Relaxed structures: Ge2SbAsTe5

One point defect at a time was put into Ge2SbAsTe5: Te vacancy (next to 3 Ge and 3 Sb); Te vacancy (next to 3 Sb); Te vacancy (next to 3 As and 3 Ge). The perfect cell has 36 atoms. Its lattice was held, and the atoms relaxed.

A neutral Te vacancy (next to 3 Ge and 3 Sb) in Ge2SbAsTe5 (P3m1), 36-atom cell, relaxed in rev-vdW-DF2 (VASP):
{"group": "P3m1", "cell": {"a": 8.424, "c": 16.897}, "sites": [["As", "1a", 0, 0, 0.1848], ["As", "3d", 0.5005, 0.0011, 0.1791], ["Ge", "1b", "1/3", "2/3", 0.3996], ["Ge", "1c", "2/3", "1/3", 0.6087], ["Ge", "3d", 0.1651, 0.3302, 0.5978], ["Ge", "3d", 0.3372, 0.1686, 0.3877], ["Sb", "1a", 0, 0, 0.827], ["Sb", "3d", 0.024, 0.512, 0.8165], ["Te", "1a", 0, 0, 0.5045], ["Te", "1b", "1/3", "2/3", 0.0907], ["Te", "1c", "2/3", "1/3", 0.2911], ["Te", "1c", "2/3", "1/3", 0.9126], ["Te", "3d", 0.0002, 0.5001, 0.4984], ["Te", "3d", 0.1657, 0.3315, 0.2927], ["Te", "3d", 0.1677, 0.3353, 0.9276], ["Te", "3d", 0.3328, 0.1664, 0.7032], ["Te", "3d", 0.334, 0.167, 0.0905]]}

A neutral Te vacancy (next to 3 As and 3 Ge) in Ge2SbAsTe5 (P3m1), 36-atom cell, relaxed in rev-vdW-DF2 (VASP):
{"group": "P3m1", "cell": {"a": 8.424, "c": 16.897}, "sites": [["As", "1b", "1/3", "2/3", 0.1933], ["As", "3d", 0.308, 0.154, 0.1783], ["Ge", "1a", 0, 0, 0.6079], ["Ge", "1c", "2/3", "1/3", 0.4012], ["Ge", "3d", 0.1729, 0.3458, 0.3868], ["Ge", "3d", 0.5056, 0.0111, 0.5971], ["Sb", "1b", "1/3", "2/3", 0.8279], ["Sb", "3d", 0.3296, 0.1648, 0.8213], ["Te", "1a", 0, 0, 0.9269], ["Te", "1b", "1/3", "2/3", 0.4867], ["Te", "1c", "2/3", "1/3", 0.1036], ["Te", "1c", "2/3", "1/3", 0.6999], ["Te", "3d", 0.0029, 0.5015, 0.2906], ["Te", "3d", 0.1666, 0.3333, 0.091], ["Te", "3d", 0.1689, 0.3378, 0.6992], ["Te", "3d", 0.3331, 0.1666, 0.4957], ["Te", "3d", 0.5031, 0.0063, 0.927]]}
